Relaxed structures: Ti2AlC

In Ti2AlC, every Al atom was replaced by Si, Zr or Hf. Each began in the structure of Ti2AlC, and the atoms and the lattice relaxed within its symmetry.

Ti2AlC (P63/mmc), relaxed in optB86b-vdW (VASP):
{"group": "P6_3/mmc", "cell": {"a": 3.056, "c": 13.666}, "sites": [["Al", "2c", "1/3", "2/3", 0.25], ["C", "2a", 0, 0, 0], ["Ti", "4f", "1/3", "2/3", 0.5839]]}

Ti2SiC (P63/mmc), relaxed in r2SCAN+SOC (our DFT code):
{"group": "P6_3/mmc", "cell": {"a": 3.048, "c": 12.794}, "sites": [["C", "2a", 0, 0, 0], ["Si", "2c", "1/3", "2/3", 0.25], ["Ti", "4f", "1/3", "2/3", 0.5918]]}

Ti2SiC (P63/mmc), relaxed in OFR2 (VASP):
{"group": "P6_3/mmc", "cell": {"a": 3.042, "c": 12.744}, "sites": [["C", "2a", 0, 0, 0], ["Si", "2c", "1/3", "2/3", 0.25], ["Ti", "4f", "1/3", "2/3", 0.5922]]}

Ti2ZrC (P63/mmc), unstable to distortion according to a learned potential, relaxed in r2SCAN (our DFT code):
{"group": "P6_3/mmc", "cell": {"a": 3.066, "c": 15.348}, "sites": [["C", "2a", 0, 0, 0], ["Ti", "4f", "1/3", "2/3", 0.5758], ["Zr", "2c", "1/3", "2/3", 0.25]]}

Ti2ZrC (P63/mmc), unstable to distortion according to a learned potential, relaxed in r2SCAN+SOC (our DFT code):
{"group": "P6_3/mmc", "cell": {"a": 3.067, "c": 15.348}, "sites": [["C", "2a", 0, 0, 0], ["Ti", "4f", "1/3", "2/3", 0.5758], ["Zr", "2c", "1/3", "2/3", 0.25]]}

Ti2HfC (P63/mmc), relaxed in optB86b-vdW (VASP):
{"group": "P6_3/mmc", "cell": {"a": 3.053, "c": 14.96}, "sites": [["C", "2a", 0, 0, 0], ["Hf", "2c", "1/3", "2/3", 0.25], ["Ti", "4f", "1/3", "2/3", 0.5787]]}

Ti2HfC (P63/mmc), relaxed in r2SCAN+SOC (our DFT code):
{"group": "P6_3/mmc", "cell": {"a": 3.067, "c": 15.02}, "sites": [["C", "2a", 0, 0, 0], ["Hf", "2c", "1/3", "2/3", 0.25], ["Ti", "4f", "1/3", "2/3", 0.5782]]}

Ti2HfC (P63/mmc), held on the lattice of Ti2AlC, relaxed in r2SCAN (our DFT code):
{"group": "P6_3/mmc", "cell": {"a": 3.055, "c": 13.711}, "sites": [["C", "2a", 0, 0, 0], ["Hf", "2c", "1/3", "2/3", 0.25], ["Ti", "4f", "1/3", "2/3", 0.5827]]}

Ti2HfC (P63/mmc), held on the lattice of Ti2AlC, relaxed in PBEsol (our DFT code):
{"group": "P6_3/mmc", "cell": {"a": 3.038, "c": 13.631}, "sites": [["C", "2a", 0, 0, 0], ["Hf", "2c", "1/3", "2/3", 0.25], ["Ti", "4f", "1/3", "2/3", 0.5829]]}

Ti2HfC (P63/mmc), held on the lattice of Ti2AlC, relaxed in r2SCAN+SOC (our DFT code):
{"group": "P6_3/mmc", "cell": {"a": 3.055, "c": 13.714}, "sites": [["C", "2a", 0, 0, 0], ["Hf", "2c", "1/3", "2/3", 0.25], ["Ti", "4f", "1/3", "2/3", 0.5827]]}

Ti2HfC (P63/mmc), held on the lattice of Ti2AlC, relaxed in OFR2 (VASP):
{"group": "P6_3/mmc", "cell": {"a": 3.047, "c": 13.647}, "sites": [["C", "2a", 0, 0, 0], ["Hf", "2c", "1/3", "2/3", 0.25], ["Ti", "4f", "1/3", "2/3", 0.5833]]}

Ti2HfC (P63/mmc), held on the lattice of Ti2AlC, relaxed in HSE06 (our DFT code):
{"group": "P6_3/mmc", "cell": {"a": 3.043, "c": 13.667}, "sites": [["C", "2a", 0, 0, 0], ["Hf", "2c", "1/3", "2/3", 0.25], ["Ti", "4f", "1/3", "2/3", 0.5819]]}
